Relaxed structures: HfC

The amount of Pd in HfC was varied, by putting it in place of one Hf atom in cells of 32, 16 and 8 atoms. In each cell the atoms and the lattice relaxed.

HfC (Fm-3m), relaxed in TM (VASP):
{"group": "Fm-3m", "cell": {"a": 4.615}, "sites": [["C", "4b", 0, 0, 0.5], ["Hf", "4a", 0, 0, 0]]}

Pd substituting for Hf in HfC (Fm-3m), 6.25% Pd, relaxed in r2SCAN (our DFT code):
{"group": "Im-3m", "cell": {"a": 9.26}, "sites": [["C", "8c", 0.25, 0.25, 0.25], ["C", "12d", 0, 0.25, 0.5], ["C", "12e", 0, 0, 0.2524], ["Hf", "6b", 0, 0, 0.5], ["Hf", "24h", 0, 0.2491, 0.2491], ["Pd", "2a", 0, 0, 0]]}

Pd substituting for Hf in HfC (Fm-3m), 6.25% Pd, relaxed in PBEsol (our DFT code):
{"group": "Im-3m", "cell": {"a": 9.192}, "sites": [["C", "8c", 0.25, 0.25, 0.25], ["C", "12d", 0, 0.25, 0.5], ["C", "12e", 0, 0, 0.2515], ["Hf", "6b", 0, 0, 0.5], ["Hf", "24h", 0, 0.2492, 0.2492], ["Pd", "2a", 0, 0, 0]]}

Pd substituting for Hf in HfC (Fm-3m), 6.25% Pd, relaxed in TM (VASP):
{"group": "Im-3m", "cell": {"a": 9.208}, "sites": [["C", "8c", 0.25, 0.25, 0.25], ["C", "12d", 0, 0.25, 0.5], ["C", "12e", 0, 0, 0.2515], ["Hf", "6b", 0, 0, 0.5], ["Hf", "24h", 0, 0.2492, 0.2492], ["Pd", "2a", 0, 0, 0]]}

Pd substituting for Hf in HfC (Fm-3m), 12.5% Pd, relaxed in r2SCAN (our DFT code):
{"group": "Fm-3m", "cell": {"a": 9.235}, "sites": [["C", "8c", 0.25, 0.25, 0.25], ["C", "24e", 0, 0, 0.2522], ["Hf", "4b", 0, 0, 0.5], ["Hf", "24d", 0, 0.25, 0.25], ["Pd", "4a", 0, 0, 0]]}

Pd substituting for Hf in HfC (Fm-3m), 12.5% Pd, relaxed in PBEsol (our DFT code):
{"group": "Fm-3m", "cell": {"a": 9.166}, "sites": [["C", "8c", 0.25, 0.25, 0.25], ["C", "24e", 0, 0, 0.2515], ["Hf", "4b", 0, 0, 0.5], ["Hf", "24d", 0, 0.25, 0.25], ["Pd", "4a", 0, 0, 0]]}

Pd substituting for Hf in HfC (Fm-3m), 12.5% Pd, relaxed in TM (VASP):
{"group": "Fm-3m", "cell": {"a": 9.184}, "sites": [["C", "8c", 0.25, 0.25, 0.25], ["C", "24e", 0, 0, 0.2517], ["Hf", "4b", 0, 0, 0.5], ["Hf", "24d", 0, 0.25, 0.25], ["Pd", "4a", 0, 0, 0]]}

Pd substituting for Hf in HfC (Fm-3m), 25% Pd, relaxed in r2SCAN (our DFT code):
{"group": "Pm-3m", "cell": {"a": 4.61}, "sites": [["C", "1b", 0.5, 0.5, 0.5], ["C", "3d", 0, 0, 0.5], ["Hf", "3c", 0, 0.5, 0.5], ["Pd", "1a", 0, 0, 0]]}

Pd substituting for Hf in HfC (Fm-3m), 25% Pd, relaxed in PBEsol (our DFT code):
{"group": "Pm-3m", "cell": {"a": 4.572}, "sites": [["C", "1b", 0.5, 0.5, 0.5], ["C", "3d", 0, 0, 0.5], ["Hf", "3c", 0, 0.5, 0.5], ["Pd", "1a", 0, 0, 0]]}

Pd substituting for Hf in HfC (Fm-3m), 25% Pd, relaxed in TM (VASP):
{"group": "Pm-3m", "cell": {"a": 4.584}, "sites": [["C", "1b", 0.5, 0.5, 0.5], ["C", "3d", 0, 0, 0.5], ["Hf", "3c", 0, 0.5, 0.5], ["Pd", "1a", 0, 0, 0]]}
